Crystal record: NiPtSi (P-62m)

This crystal was built from Pt2Si (P-62m) by replacing 50% of the Pt by Ni in an ordered pattern.

How was it computed?
We optimised the atoms and lattice with plane-wave PBEsol in VASP, keeping the symmetry. For comparison we relaxed it with the machine-learned potential MACE-MPA-0.

Computing times, on virtual CPUs of a shared Intel Xeon server
Method | k-points | One run
PBEsol (VASP) | 6×6×9 | 66 s on 1 CPU
r2SCAN (VASP) | 6×6×9 | 7 min on 1 CPU
MACE-MPA-0 | n/a | under 1 s on 1 CPU
One run is the wall time to compute the 9-atom cell from scratch, at fixed geometry with those k-points, plus any analysis of its bands, orbitals and charges, which differs between methods.

The properties listed below are for a state with no moment on Ni. The density of states is a broadened average over interpolated bands, and can be 20% or more from the value at the Fermi level itself.

Where are the atoms?
The crystal is hexagonal (P-62m). Its primitive cell in POSCAR format:
NiPtSi
1.0
6.441 0 0
-3.2205 5.578 0
0 0 3.2297
Si Ni Pt
3 3 3
Direct
0.6667 0.3333 0
0.3333 0.6667 0
0 0 0.5
0.6184 0 0.5
0.3816 0.3816 0.5
0 0.6184 0.5
0 0.28 0
0.72 0.72 0
0.28 0 0

What does the calculation predict?
Property | Method and value
Formation energy (eV/atom) | PBEsol gives −0.620, MACE-MPA-0 gives −0.556
Volume per atom (Å³) | PBEsol gives 12.89, MACE-MPA-0 gives 13.29
Bulk modulus (GPa) | MACE-MPA-0 gives 199
Density of states within 0.4 eV of E_F (states/eV per atom) | PBEsol gives 0.27

It has no band gap in PBEsol, and the states at the Fermi level are mainly Ni d and Pt d.

What has been measured?
The measured lattice constant a is 6.2209 Å (Ackerbauer, 2009), while PBEsol gives 6.441 Å. The measured lattice constant c is 3.4224 Å (Ackerbauer, 2009), while PBEsol gives 3.230 Å. The measured volume per atom is 12.74 Å³ (Ackerbauer, 2009), while PBEsol gives 12.89 Å³.

What is known of its stability?
At 0 K, MACE-MPA-0 finds it unstable, with imaginary vibration in a supercell of 18 atoms (down to 43i cm⁻¹).